Crystal record: Pt5GeP (P4/mmm)

This crystal was derived from Pt5SnP (P4/mmm) by replacing Sn by Ge.

How was it computed?
Structure relaxed by r2SCAN in our DFT code. Also run on that structure: the hybrid HSE06 (our DFT code). Relaxed separately: PBEsol (our DFT code) and the machine-learned potential MACE-MPA-0.

Computing times, on virtual CPUs of a shared AMD EPYC server
Method | k-points | One run
r2SCAN (our DFT code) | 9×9×5 | 48 s on 1 CPU
r2SCAN (GPAW) | 9×9×5 | not given
PBEsol (our DFT code) | 9×9×5 | 36 s on 1 CPU
r2SCAN+rVV10 (our DFT code) | 9×9×5 | 32 s on 1 CPU
HSE06 (our DFT code) | 7×7×4 | 84 s on 4 CPUs
HISS (our DFT code) | 7×7×4 | 79 s on 4 CPUs
MACE-MPA-0 | n/a | under 1 s on 1 CPU
One run is the wall time to compute the 7-atom cell from scratch, at fixed geometry with those k-points, plus any analysis of its bands, orbitals and charges, which differs between methods.

A machine-learned potential finds that this structure, once disturbed, distorts and gains at least 18 meV per atom. The formation energy's elemental references include orthorhombic P. HSE06 tends to make a metal's bands too wide and its moments too large, so a GGA is often nearer to measurement. The density of states is a broadened average over interpolated bands, and can be 20% or more from the value at the Fermi level itself.

Where are the atoms?
The crystal is tetragonal (P4/mmm). Its primitive cell in extended XYZ format, in Å:
7
Lattice="3.8982 0 0 0 3.8982 0 0 0 7.0502" pbc="T T T"
P 0 0 3.525
Ge 1.949 1.949 0
Pt 0 0 0
Pt 0 1.949 2.083
Pt 0 1.949 4.967
Pt 1.949 0 2.083
Pt 1.949 0 4.967

What does the calculation predict?
Property | Method and value
Formation energy (eV/atom) | r2SCAN gives −0.302, PBEsol gives −0.329, MACE-MPA-0 gives −0.328
Volume per atom (Å³) | r2SCAN gives 15.30, PBEsol gives 15.10, MACE-MPA-0 gives 15.58
Bulk modulus (GPa) | MACE-MPA-0 gives 205
Density of states at E_F (states/eV per atom) | r2SCAN gives 0.41, HSE06 gives 0.30, PBEsol gives 0.46
Shear modulus (GPa) | MACE-MPA-0 gives 41
Debye temperature from elasticity (K) | MACE-MPA-0 gives 213
Highest phonon at Γ (cm⁻¹) | PBEsol gives 356, MACE-MPA-0 gives 347

It has no band gap in r2SCAN. It has none in HSE06 or HISS either. GAM in the program VASP disagrees on the shear modulus, giving 69 GPa.

What is known of its stability?
At 0 K, GAM in the program VASP finds no imaginary vibration at the zone centre.